Relaxed structures from a DFT study of interstitial B in InN (P63mc)

They can include metastable forms and reference structures, such as a clean host or a free molecule. Learned potentials proposed many of the starting structures, and made any amorphous part.

A periodic cell (BIn70N70, charge +3), relaxed in r2SCAN:
141
Lattice="10.6423 6.1444 -5.7219 3.5474 12.2887 5.7219 12.4161 -3.0722 5.7219" pbc="T T T"
N 8.857 5.092 -3.582
N 12.415 5.126 -3.604
N 10.64 8.178 -3.565
In 7.087 4.091 -2.874
In 10.637 4.091 -2.89
In 8.86 7.14 -2.906
In 12.4 7.153 -2.857
N 1.781 1.003 -0.711
N 7.07 4.03 -0.703
N 10.645 4.073 -0.723
N 14.206 4.099 -0.739
N 17.718 4.108 -0.727
N 8.858 7.111 -0.743
N 12.432 7.13 -0.704
N 10.658 10.2 -0.666
N 14.2 10.22 -0.699
N 12.428 13.315 -0.736
N 15.967 7.203 -0.532
In 7.08 8.11 -0.068
In 10.633 8.113 -0.062
In 12.445 11.28 -0.06
In 10.651 2.036 -0.011
In 14.185 2.052 -0.014
In 5.316 5.09 0.001
In 8.871 5.08 -0.023
In 12.415 5.09 -0.009
In 15.956 5.112 0.009
In 19.506 5.113 -0.003
In 8.867 11.179 -0.049
In 15.964 11.249 -0.003
In 14.195 14.335 -0.027
In 3.461 2.049 0.073
In 7.179 2.056 0.089
In 14.134 8.206 0.059
In 17.791 8.215 0.072
B 5.318 -0.074 1.073
N 17.731 2.021 2.145
N 8.89 5.105 2.142
N 7.079 8.088 2.093
N 10.661 8.093 2.098
N 12.499 11.293 2.101
N 10.674 14.332 2.132
N 14.197 14.338 2.142
N 17.747 14.367 2.123
N 5.314 -0.844 2.17
N 10.638 2.034 2.155
N 14.193 2.024 2.156
N 3.526 2.074 2.221
N 7.114 2.083 2.238
N 1.749 5.122 2.161
N 5.319 5.087 2.164
N 12.426 5.072 2.152
N 15.953 5.099 2.163
N 19.497 5.102 2.165
N 14.169 8.193 2.205
N 17.746 8.19 2.223
N 21.279 8.184 2.21
N 15.985 11.279 2.159
N 19.53 11.271 2.189
N 8.868 11.171 2.344
In 8.868 13.314 2.362
In 6.89 10.115 2.648
In 10.846 10.117 2.659
In 17.724 4.069 2.838
In 5.287 7.131 2.838
In 8.872 7.144 2.831
In 15.952 7.153 2.838
In 17.742 10.253 2.848
In 12.442 13.311 2.844
In 15.97 13.323 2.841
In 19.504 13.329 2.834
In 17.679 16.38 2.839
In 8.888 1.029 2.9
In 12.41 1.02 2.857
In 15.962 1.017 2.852
In 3.518 4.14 2.866
In 10.648 4.074 2.861
In 14.19 4.065 2.864
In 7.126 4.152 2.89
In 12.428 7.101 2.863
In 19.509 7.14 2.873
In 23.056 7.147 2.858
In 14.237 10.244 2.864
In 21.279 10.227 2.902
In 5.318 1.336 3.125
In 8.864 10.947 4.704
N 6.961 10.131 4.85
N 10.771 10.135 4.86
N 10.63 -2.054 5.009
N 12.416 1.007 5.029
N 15.982 0.957 5.023
N 17.712 4.043 4.999
N 10.642 4.072 5.03
N 14.192 4.06 5.031
N 5.301 7.135 5.003
N 12.423 7.117 5.025
N 15.94 7.141 5.001
N 8.867 7.155 5.001
N 3.529 10.233 4.996
N 14.191 10.237 5.024
N 17.713 10.245 5.01
N 12.4 13.298 5.012
N 15.967 13.314 5.008
N 19.504 13.328 5
N 23.039 13.329 4.993
N 8.878 1.018 5.059
N 7.109 4.096 5.053
N 19.492 7.127 5.067
N 21.279 10.206 5.147
In 17.689 8.196 5.648
In 23.106 11.294 5.642
In 12.4 -1.038 5.705
In 10.657 2.038 5.748
In 14.19 2.02 5.711
In 8.891 5.114 5.733
In 12.417 5.08 5.728
In 15.96 5.102 5.692
In 7.073 8.136 5.68
In 10.656 8.14 5.687
In 14.18 8.18 5.691
In 5.302 11.243 5.675
In 12.42 11.254 5.696
In 15.951 11.273 5.715
In 19.453 11.293 5.655
N 8.869 12.97 5.661
In 21.273 14.342 5.7
In 24.822 14.333 5.692
N 17.647 8.213 7.814
N 12.385 5.121 7.907
N 15.96 5.116 7.863
N 10.611 8.236 7.851
N 14.151 8.202 7.86
N 12.401 11.29 7.862
N 15.952 11.267 7.884
N 19.476 11.256 7.866
In 14.181 4.106 8.54
In 12.386 7.183 8.545
In 15.901 7.159 8.55
In 10.688 10.246 8.569
In 14.179 10.242 8.558
In 17.705 10.228 8.564

A periodic cell (BIn36N36, charge +3), relaxed in HSE06:
73
Lattice="10.6423 0 0 5.3212 9.2165 0 0 0 11.4437" pbc="T T T"
In 3.549 2.066 0.02
In 7.109 2.068 0.019
In 10.65 2.062 0.015
In 5.33 5.144 0.013
In 7.098 8.209 0.011
In 14.203 8.21 0.008
N 8.856 5.129 2.125
N 12.433 5.13 2.123
N 10.645 8.227 2.123
N 3.545 2.06 2.182
N 7.102 2.061 2.181
N 10.645 2.075 2.219
N 5.323 5.133 2.176
N 7.105 8.199 2.21
N 14.187 8.2 2.207
In 8.9 7.17 2.743
In 12.394 7.172 2.736
In 1.787 1.041 2.832
In 5.323 1.041 2.821
In 8.86 1.042 2.833
In 3.547 4.111 2.818
In 7.099 4.112 2.819
In 10.645 4.148 2.752
In 5.324 7.165 2.834
N 10.65 4.724 4.914
B 10.668 6.229 4.873
N 1.809 1.023 5.021
N 8.849 1.021 5.022
N 5.328 1.121 4.997
N 3.591 4.091 4.997
N 7.07 4.095 4.998
N 9.332 6.964 4.952
N 11.98 6.969 4.961
N 5.327 7.163 5.022
In 3.568 2.085 5.745
In 7.091 2.087 5.743
In 5.33 5.11 5.739
In 7.054 8.219 5.741
In 14.236 8.214 5.738
In 10.65 1.865 5.777
In 8.707 5.035 5.869
In 12.598 5.024 5.876
In 10.644 8.475 5.902
N 3.547 2.061 7.897
N 7.097 2.062 7.895
N 10.644 2.06 7.872
N 5.322 5.127 7.891
N 7.112 8.191 7.859
N 14.173 8.19 7.856
N 8.854 5.121 7.964
N 12.436 5.116 7.968
N 10.642 8.239 7.984
In 1.794 1.034 8.609
In 8.848 1.033 8.607
In 3.58 4.091 8.647
In 7.068 4.093 8.643
In 10.642 4.098 8.619
In 5.321 7.163 8.593
In 8.868 7.18 8.625
In 12.416 7.179 8.623
In 5.322 1.085 8.657
N 1.776 1.037 10.764
N 8.882 1.037 10.762
N 5.329 1.066 10.789
N 3.57 4.106 10.782
N 7.09 4.107 10.778
N 10.65 4.101 10.763
N 5.329 7.192 10.751
N 8.868 7.192 10.768
N 12.432 7.192 10.766
In 8.868 5.133 11.409
In 12.433 5.133 11.408
In 10.651 8.226 11.407

A periodic cell (BIn36N36, charge +2, net moment 1 μB), relaxed in HSE06:
73
Lattice="10.6423 0 0 5.3212 9.2165 0 0 0 11.4437" pbc="T T T"
B 0.004 0.001 1.969
N 10.65 1.503 2.04
N 6.628 8.47 2.045
N 14.66 8.464 2.042
N 3.602 2.077 2.109
N 7.052 2.078 2.108
N 5.328 5.066 2.106
N 8.858 5.106 2.132
N 12.43 5.108 2.135
N 10.646 8.205 2.133
In 5.326 1.037 2.849
In 3.566 4.089 2.85
In 7.083 4.088 2.853
In 10.644 4.162 2.857
In 8.94 7.123 2.854
In 12.353 7.126 2.857
In 1.971 1.137 2.987
In 8.681 1.135 2.984
In 5.323 6.948 2.984
N 5.327 1.026 5.005
N 3.555 4.096 5.005
N 7.098 4.096 5.007
N 10.648 4.083 4.98
N 8.863 7.174 4.975
N 12.433 7.174 4.979
N 1.8 1.037 5.08
N 8.854 1.038 5.078
N 5.327 7.143 5.078
In 10.648 2.055 5.732
In 8.865 5.115 5.708
In 12.433 5.115 5.708
In 7.107 8.19 5.728
In 10.649 8.206 5.708
In 14.191 8.191 5.728
In 3.588 2.069 5.756
In 7.068 2.068 5.755
In 5.327 5.083 5.757
N 3.564 2.054 7.892
N 7.081 2.054 7.891
N 10.644 2.055 7.877
N 5.322 5.1 7.893
N 8.875 5.12 7.867
N 12.413 5.12 7.867
N 7.105 8.184 7.874
N 10.643 8.185 7.868
N 14.182 8.184 7.874
In 1.785 1.026 8.518
In 8.859 1.026 8.518
In 5.322 7.155 8.518
In 5.322 1.014 8.57
In 3.542 4.097 8.57
In 7.102 4.097 8.568
In 10.643 4.1 8.562
In 8.875 7.162 8.563
In 12.411 7.162 8.562
N 1.797 1.035 10.677
N 5.328 1.024 10.732
N 8.86 1.035 10.676
N 3.551 4.101 10.732
N 7.104 4.1 10.729
N 5.328 7.154 10.676
N 10.648 4.09 10.758
N 8.867 7.175 10.759
N 12.43 7.175 10.757
In 10.65 2.022 11.299
In 7.078 8.209 11.303
In 14.219 8.208 11.301
In 3.555 2.052 11.376
In 7.101 2.053 11.376
In 5.329 5.123 11.374
In 8.865 5.117 11.394
In 12.432 5.118 11.395
In 10.649 8.206 11.394

A periodic cell (BIn36N36, charge +1), relaxed in HSE06:
73
Lattice="10.6423 0 0 5.3212 9.2165 0 0 0 11.4437" pbc="T T T"
B 0.013 0.007 1.957
N 10.652 1.504 2.027
N 6.629 8.473 2.044
N 14.67 8.47 2.032
N 3.609 2.082 2.112
N 7.052 2.081 2.109
N 5.33 5.066 2.107
N 8.862 5.105 2.136
N 12.426 5.11 2.14
N 10.647 8.203 2.136
In 8.926 7.131 2.847
In 5.33 1.031 2.851
In 3.563 4.095 2.851
In 7.088 4.091 2.854
In 10.645 4.141 2.854
In 12.372 7.136 2.852
In 1.974 1.141 2.986
In 8.685 1.132 2.978
In 5.322 6.952 2.979
N 5.326 1.024 5.009
N 3.554 4.094 5.008
N 7.095 4.093 5.011
N 10.647 4.081 4.985
N 8.864 7.17 4.976
N 12.429 7.169 4.985
N 1.798 1.035 5.081
N 8.854 1.034 5.076
N 5.325 7.142 5.076
In 10.647 2.055 5.731
In 8.868 5.114 5.705
In 12.428 5.114 5.707
In 7.109 8.186 5.724
In 10.648 8.199 5.707
In 14.187 8.187 5.725
In 3.587 2.067 5.756
In 7.068 2.065 5.753
In 5.326 5.083 5.756
N 3.565 2.055 7.894
N 7.082 2.054 7.891
N 10.644 2.055 7.878
N 5.322 5.101 7.895
N 8.873 5.12 7.867
N 12.416 5.119 7.868
N 7.105 8.184 7.873
N 10.643 8.186 7.87
N 14.183 8.185 7.873
In 1.786 1.025 8.518
In 8.859 1.025 8.518
In 5.322 7.156 8.519
In 5.322 1.011 8.572
In 3.54 4.098 8.572
In 7.103 4.097 8.569
In 10.643 4.102 8.56
In 8.876 7.16 8.563
In 12.41 7.161 8.56
N 1.795 1.035 10.677
N 5.326 1.024 10.734
N 8.857 1.036 10.675
N 3.548 4.102 10.734
N 7.102 4.101 10.729
N 5.326 7.155 10.676
N 10.646 4.095 10.751
N 8.865 7.175 10.755
N 12.427 7.176 10.751
In 10.648 2.029 11.297
In 7.08 8.208 11.308
In 14.214 8.208 11.306
In 3.555 2.053 11.381
In 7.1 2.054 11.379
In 5.327 5.123 11.378
In 8.865 5.119 11.403
In 12.428 5.121 11.405
In 10.648 8.204 11.402

A periodic cell (BIn36N36, charge -1), relaxed in HSE06:
73
Lattice="10.6423 0 0 5.3212 9.2165 0 0 0 11.4437" pbc="T T T"
In 10.673 8.183 0.031
In 3.682 2.032 0.069
In 5.411 5.177 0.061
In 12.592 5.212 0.113
In 11.621 2.667 0.391
N 8.979 5.141 2.139
N 7.173 8.265 2.14
N 14.291 8.272 2.143
N 7.208 2.095 2.152
N 5.431 5.181 2.231
N 10.733 8.233 2.203
N 3.729 2.122 2.289
N 12.587 5.243 2.317
N 10.836 2.166 2.362
In 9.01 1.106 2.792
In 8.932 7.202 2.815
In 1.967 1.047 2.935
In 5.457 1.056 2.907
In 7.201 4.138 2.864
In 10.768 4.254 2.948
In 5.413 7.237 2.859
In 12.527 7.273 2.921
In 3.672 4.152 2.954
N 8.896 1.036 4.975
N 7.16 4.138 5.031
N 5.393 7.204 5.03
N 8.922 7.198 5.007
N 1.874 1.032 5.074
N 5.373 1.043 5.076
N 3.609 4.125 5.128
N 10.702 4.175 5.085
N 12.466 7.199 5.091
In 10.696 2.073 5.566
In 7.142 2.09 5.688
In 5.391 5.162 5.745
In 8.914 5.171 5.75
In 14.256 8.21 5.696
In 3.611 2.076 5.797
In 12.481 5.154 5.798
In 7.163 8.21 5.757
In 10.685 8.213 5.75
N 10.574 1.993 7.674
N 7.035 2.077 7.85
N 5.336 5.131 7.902
N 8.877 5.136 7.911
N 14.192 8.12 7.86
N 7.12 8.198 7.924
N 10.658 8.19 7.922
N 3.499 2.039 7.977
N 12.388 5.066 7.984
In 8.789 0.976 8.349
In 10.592 3.964 8.527
In 5.3 1.019 8.618
In 1.651 1.051 8.572
In 7.105 4.106 8.605
In 12.412 7.137 8.617
In 5.348 7.171 8.616
In 8.887 7.174 8.639
In 3.58 4.102 8.661
N 0.608 0.983 10.499
B 9.937 1.688 10.492
N 9.959 3.18 10.47
N 8.703 0.946 10.582
N 5.403 1.009 10.777
N 3.706 4.142 10.803
N 7.086 4.128 10.76
N 8.898 7.132 10.805
N 5.38 7.169 10.773
N 12.471 7.189 10.783
In 7.127 2.102 11.421
In 8.94 4.986 11.402
In 14.272 8.214 11.411
In 7.07 8.379 11.396

A periodic cell (BIn36N36, net moment 1 μB), relaxed in HSE06:
73
Lattice="10.6423 0 0 5.3212 9.2165 0 0 0 11.4437" pbc="T T T"
In 10.643 8.189 0.04
In 3.773 2.164 0.102
In 5.436 5.181 0.057
In 12.644 5.255 0.114
In 11.693 2.657 0.46
N 7.201 2.084 2.141
N 8.97 5.135 2.128
N 7.163 8.264 2.126
N 14.277 8.261 2.139
N 5.42 5.172 2.224
N 10.715 8.229 2.203
N 3.715 2.11 2.285
N 12.559 5.229 2.292
N 10.833 2.155 2.38
In 9.001 1.096 2.796
In 8.919 7.192 2.818
In 5.456 1.047 2.916
In 7.193 4.126 2.863
In 5.399 7.231 2.861
In 12.508 7.268 2.921
In 1.955 1.029 2.961
In 3.656 4.153 2.96
In 10.743 4.244 2.963
N 8.891 1.033 4.974
N 7.157 4.129 5.027
N 5.383 7.202 5.026
N 8.909 7.19 5.005
N 1.868 1.025 5.092
N 5.366 1.042 5.078
N 3.598 4.122 5.122
N 10.694 4.171 5.094
N 12.455 7.195 5.085
In 10.685 2.068 5.569
In 7.14 2.083 5.692
In 5.388 5.156 5.727
In 10.671 8.209 5.744
In 14.244 8.21 5.694
In 3.607 2.074 5.795
In 8.906 5.165 5.755
In 12.472 5.155 5.794
In 7.154 8.199 5.758
N 10.57 1.997 7.686
N 7.039 2.069 7.858
N 5.34 5.13 7.882
N 8.88 5.13 7.924
N 14.181 8.129 7.859
N 7.11 8.194 7.927
N 10.643 8.191 7.918
N 3.497 2.043 7.982
N 12.387 5.075 7.982
In 8.796 0.979 8.364
In 1.652 1.048 8.535
In 10.603 3.969 8.52
In 5.298 1.018 8.602
In 3.581 4.113 8.621
In 7.099 4.103 8.589
In 12.401 7.147 8.598
In 5.33 7.164 8.591
In 8.878 7.172 8.63
N 0.723 0.983 10.532
B 10.038 1.7 10.527
N 10.082 3.206 10.519
N 8.79 0.976 10.596
N 7.094 4.107 10.747
N 5.332 7.155 10.749
N 5.377 1.019 10.775
N 3.71 4.19 10.766
N 8.859 7.155 10.802
N 12.438 7.207 10.771
In 7.153 2.082 11.416
In 8.925 4.985 11.402
In 14.249 8.22 11.414
In 7.01 8.305 11.399

A periodic cell (BIn36N36, charge +3), relaxed in DD-RSH-CAM:
73
Lattice="10.6423 0 0 5.3212 9.2165 0 0 0 11.4437" pbc="T T T"
In 3.549 2.067 0.021
In 7.109 2.068 0.019
In 10.65 2.062 0.015
In 5.33 5.144 0.014
In 7.098 8.209 0.011
In 14.203 8.21 0.009
N 8.855 5.128 2.122
N 12.433 5.129 2.12
N 10.645 8.228 2.119
N 3.545 2.06 2.183
N 7.101 2.061 2.182
N 10.645 2.075 2.22
N 5.323 5.133 2.177
N 7.105 8.198 2.211
N 14.187 8.2 2.208
In 8.901 7.169 2.743
In 12.393 7.171 2.735
In 1.786 1.041 2.833
In 5.323 1.04 2.821
In 8.86 1.042 2.834
In 3.546 4.112 2.819
In 7.1 4.112 2.819
In 10.645 4.15 2.751
In 5.324 7.165 2.836
N 10.649 4.725 4.912
B 10.668 6.229 4.871
N 1.81 1.024 5.022
N 8.849 1.021 5.023
N 5.328 1.121 4.998
N 3.592 4.091 4.998
N 7.071 4.096 4.999
N 9.333 6.963 4.951
N 11.979 6.968 4.959
N 5.327 7.162 5.023
In 3.568 2.085 5.745
In 7.091 2.087 5.743
In 5.33 5.11 5.739
In 7.056 8.218 5.741
In 14.235 8.213 5.738
In 10.65 1.868 5.776
In 8.71 5.037 5.868
In 12.595 5.025 5.875
In 10.644 8.472 5.901
N 3.547 2.061 7.898
N 7.097 2.061 7.896
N 10.644 2.06 7.874
N 5.322 5.127 7.892
N 7.111 8.191 7.86
N 14.173 8.19 7.858
N 8.853 5.121 7.965
N 12.436 5.116 7.969
N 10.642 8.24 7.986
In 1.794 1.034 8.61
In 8.848 1.033 8.607
In 3.58 4.091 8.647
In 7.068 4.093 8.643
In 10.642 4.099 8.618
In 5.32 7.163 8.593
In 8.869 7.18 8.624
In 12.415 7.178 8.622
In 5.322 1.085 8.657
N 1.776 1.037 10.766
N 8.882 1.038 10.763
N 5.329 1.066 10.79
N 3.571 4.106 10.782
N 7.09 4.107 10.779
N 10.65 4.101 10.763
N 5.33 7.192 10.752
N 8.868 7.192 10.767
N 12.433 7.192 10.766
In 8.868 5.133 11.407
In 12.433 5.133 11.406
In 10.651 8.226 11.405

A periodic cell (BIn36N36, charge +2, net moment 1 μB), relaxed in DD-RSH-CAM:
73
Lattice="10.6423 0 0 5.3212 9.2165 0 0 0 11.4437" pbc="T T T"
B 0.004 0.001 1.969
N 10.65 1.502 2.039
N 6.627 8.471 2.044
N 14.66 8.464 2.043
N 3.601 2.076 2.108
N 7.052 2.078 2.108
N 5.328 5.066 2.106
N 8.858 5.106 2.132
N 12.43 5.107 2.135
N 10.645 8.205 2.132
In 5.326 1.039 2.849
In 3.567 4.088 2.849
In 7.082 4.087 2.852
In 10.643 4.163 2.857
In 8.941 7.123 2.854
In 12.351 7.125 2.857
In 1.969 1.136 2.987
In 8.683 1.134 2.984
In 5.323 6.951 2.983
N 5.327 1.026 5.005
N 3.556 4.096 5.004
N 7.098 4.096 5.007
N 10.649 4.083 4.98
N 8.863 7.175 4.976
N 12.433 7.175 4.979
N 1.801 1.038 5.082
N 8.853 1.038 5.08
N 5.327 7.142 5.08
In 10.648 2.055 5.732
In 8.865 5.115 5.708
In 12.434 5.115 5.708
In 7.106 8.191 5.728
In 10.649 8.207 5.708
In 14.193 8.191 5.728
In 3.588 2.069 5.756
In 7.068 2.069 5.755
In 5.327 5.083 5.757
N 3.564 2.054 7.892
N 7.08 2.054 7.892
N 10.643 2.056 7.878
N 5.322 5.099 7.894
N 8.875 5.12 7.868
N 12.412 5.12 7.867
N 7.106 8.183 7.874
N 10.643 8.184 7.869
N 14.181 8.184 7.875
In 1.785 1.026 8.516
In 8.859 1.026 8.516
In 5.322 7.155 8.516
In 5.322 1.014 8.57
In 3.542 4.097 8.569
In 7.102 4.097 8.568
In 10.643 4.1 8.563
In 8.875 7.162 8.565
In 12.411 7.162 8.563
N 1.797 1.035 10.674
N 5.328 1.024 10.732
N 8.859 1.036 10.674
N 3.551 4.101 10.732
N 7.104 4.1 10.729
N 5.328 7.154 10.674
N 10.648 4.09 10.761
N 8.866 7.175 10.761
N 12.431 7.176 10.759
In 10.65 2.02 11.298
In 7.076 8.211 11.302
In 14.221 8.21 11.3
In 3.555 2.052 11.375
In 7.102 2.052 11.375
In 5.329 5.123 11.374
In 8.864 5.117 11.393
In 12.433 5.117 11.395
In 10.649 8.207 11.393

A periodic cell (BIn36N36, charge +1), relaxed in DD-RSH-CAM:
73
Lattice="10.6423 0 0 5.3212 9.2165 0 0 0 11.4437" pbc="T T T"
B 0.012 0.006 1.958
N 10.652 1.502 2.028
N 6.628 8.473 2.044
N 14.67 8.47 2.034
N 3.607 2.081 2.111
N 7.053 2.081 2.109
N 5.33 5.067 2.107
N 8.861 5.105 2.136
N 12.427 5.109 2.14
N 10.647 8.204 2.136
In 5.329 1.033 2.85
In 3.564 4.094 2.85
In 8.928 7.13 2.848
In 7.087 4.09 2.853
In 10.645 4.144 2.854
In 12.369 7.135 2.853
In 1.972 1.139 2.986
In 8.686 1.132 2.978
In 5.322 6.954 2.979
N 5.326 1.023 5.008
N 3.554 4.094 5.007
N 7.096 4.094 5.01
N 10.647 4.08 4.984
N 8.863 7.171 4.976
N 12.43 7.17 4.984
N 1.799 1.035 5.082
N 8.853 1.034 5.078
N 5.325 7.141 5.078
In 10.648 2.054 5.732
In 8.868 5.114 5.705
In 12.429 5.114 5.706
In 7.108 8.186 5.725
In 10.648 8.2 5.707
In 14.188 8.187 5.726
In 3.588 2.067 5.756
In 7.068 2.066 5.753
In 5.326 5.082 5.756
N 3.565 2.055 7.894
N 7.081 2.054 7.892
N 10.644 2.055 7.879
N 5.322 5.1 7.895
N 8.873 5.12 7.867
N 12.415 5.12 7.868
N 7.106 8.184 7.873
N 10.643 8.185 7.87
N 14.183 8.184 7.874
In 1.786 1.025 8.516
In 8.859 1.025 8.516
In 5.322 7.155 8.517
In 5.322 1.011 8.571
In 3.54 4.098 8.572
In 7.103 4.097 8.568
In 10.643 4.102 8.561
In 8.876 7.16 8.564
In 12.41 7.161 8.562
N 1.796 1.036 10.675
N 5.327 1.024 10.734
N 8.857 1.036 10.673
N 3.548 4.103 10.734
N 7.102 4.101 10.729
N 5.326 7.154 10.674
N 10.646 4.095 10.754
N 8.865 7.176 10.758
N 12.428 7.177 10.754
In 10.648 2.026 11.296
In 7.077 8.21 11.307
In 14.217 8.21 11.305
In 3.555 2.053 11.38
In 7.1 2.054 11.378
In 5.327 5.123 11.376
In 8.864 5.119 11.402
In 12.429 5.121 11.403
In 10.648 8.206 11.401

A periodic cell (BIn36N36, charge -1), relaxed in DD-RSH-CAM:
73
Lattice="10.6423 0 0 5.3212 9.2165 0 0 0 11.4437" pbc="T T T"
In 10.672 8.184 0.03
In 3.709 2.044 0.073
In 5.411 5.175 0.059
In 12.609 5.236 0.115
In 11.614 2.66 0.406
N 8.977 5.14 2.138
N 7.172 8.263 2.139
N 14.29 8.271 2.143
N 7.207 2.095 2.152
N 5.428 5.179 2.23
N 10.731 8.232 2.202
N 3.724 2.119 2.288
N 12.581 5.239 2.313
N 10.836 2.166 2.375
In 9.007 1.104 2.795
In 8.932 7.2 2.815
In 1.965 1.043 2.942
In 5.456 1.055 2.907
In 7.199 4.137 2.864
In 5.411 7.235 2.858
In 12.525 7.272 2.92
In 3.67 4.152 2.955
In 10.763 4.254 2.955
N 8.896 1.036 4.976
N 7.159 4.138 5.03
N 5.393 7.203 5.029
N 8.921 7.198 5.007
N 1.874 1.031 5.079
N 5.372 1.044 5.075
N 3.608 4.125 5.127
N 10.701 4.175 5.09
N 12.466 7.198 5.089
In 10.695 2.072 5.567
In 7.141 2.09 5.687
In 5.39 5.161 5.744
In 10.685 8.213 5.748
In 14.256 8.209 5.694
In 3.611 2.076 5.798
In 8.912 5.171 5.75
In 12.48 5.154 5.799
In 7.162 8.208 5.757
N 10.573 1.993 7.674
N 7.036 2.077 7.848
N 5.335 5.13 7.901
N 8.876 5.136 7.913
N 14.191 8.121 7.857
N 7.119 8.196 7.925
N 10.657 8.19 7.92
N 3.498 2.038 7.98
N 12.386 5.067 7.986
In 8.79 0.976 8.349
In 10.589 3.962 8.524
In 1.647 1.048 8.568
In 5.302 1.018 8.614
In 7.105 4.105 8.603
In 12.412 7.14 8.612
In 5.345 7.17 8.613
In 8.886 7.174 8.637
In 3.579 4.102 8.655
N 0.616 0.985 10.505
B 9.946 1.69 10.495
N 9.968 3.182 10.476
N 8.713 0.95 10.581
N 5.411 1.008 10.773
N 3.7 4.144 10.8
N 7.085 4.127 10.758
N 8.897 7.133 10.805
N 5.376 7.165 10.77
N 12.473 7.202 10.778
In 7.135 2.102 11.419
In 8.933 4.986 11.402
In 14.276 8.22 11.41
In 7.062 8.367 11.396

A periodic cell (BIn36N36, net moment 1 μB), relaxed in DD-RSH-CAM:
73
Lattice="10.6423 0 0 5.3212 9.2165 0 0 0 11.4437" pbc="T T T"
In 10.642 8.19 0.039
In 3.799 2.165 0.101
In 5.433 5.179 0.055
In 12.657 5.28 0.113
In 11.685 2.651 0.476
N 7.2 2.084 2.14
N 8.968 5.134 2.128
N 7.162 8.262 2.126
N 14.276 8.26 2.138
N 5.417 5.17 2.222
N 10.713 8.228 2.202
N 3.708 2.108 2.28
N 12.554 5.223 2.286
N 10.835 2.156 2.394
In 8.998 1.094 2.798
In 8.918 7.191 2.818
In 5.454 1.046 2.913
In 7.191 4.125 2.863
In 5.397 7.229 2.861
In 12.506 7.265 2.918
In 1.953 1.023 2.969
In 3.654 4.152 2.961
In 10.736 4.245 2.971
N 8.891 1.033 4.975
N 7.156 4.129 5.027
N 5.383 7.201 5.026
N 8.908 7.189 5.005
N 1.868 1.024 5.098
N 5.365 1.042 5.075
N 3.597 4.121 5.122
N 10.692 4.171 5.1
N 12.455 7.194 5.082
In 10.684 2.067 5.572
In 7.138 2.083 5.69
In 5.386 5.156 5.727
In 10.672 8.209 5.74
In 14.244 8.209 5.691
In 3.607 2.074 5.796
In 8.904 5.165 5.756
In 12.471 5.155 5.795
In 7.153 8.197 5.759
N 10.57 1.997 7.687
N 7.04 2.069 7.856
N 5.338 5.129 7.883
N 8.878 5.13 7.926
N 14.182 8.13 7.856
N 7.109 8.193 7.929
N 10.642 8.191 7.914
N 3.497 2.041 7.984
N 12.385 5.077 7.983
In 8.797 0.98 8.364
In 1.65 1.046 8.532
In 10.6 3.968 8.517
In 5.3 1.017 8.597
In 3.579 4.112 8.617
In 7.097 4.102 8.587
In 12.401 7.15 8.592
In 5.329 7.163 8.589
In 8.877 7.172 8.628
N 0.731 0.988 10.539
B 10.048 1.705 10.53
N 10.092 3.211 10.526
N 8.801 0.982 10.595
N 7.091 4.107 10.745
N 5.33 7.152 10.747
N 5.39 1.016 10.769
N 3.7 4.186 10.767
N 8.859 7.155 10.801
N 12.441 7.222 10.765
In 7.162 2.083 11.415
In 8.918 4.985 11.403
In 14.255 8.227 11.413
In 7.007 8.298 11.4
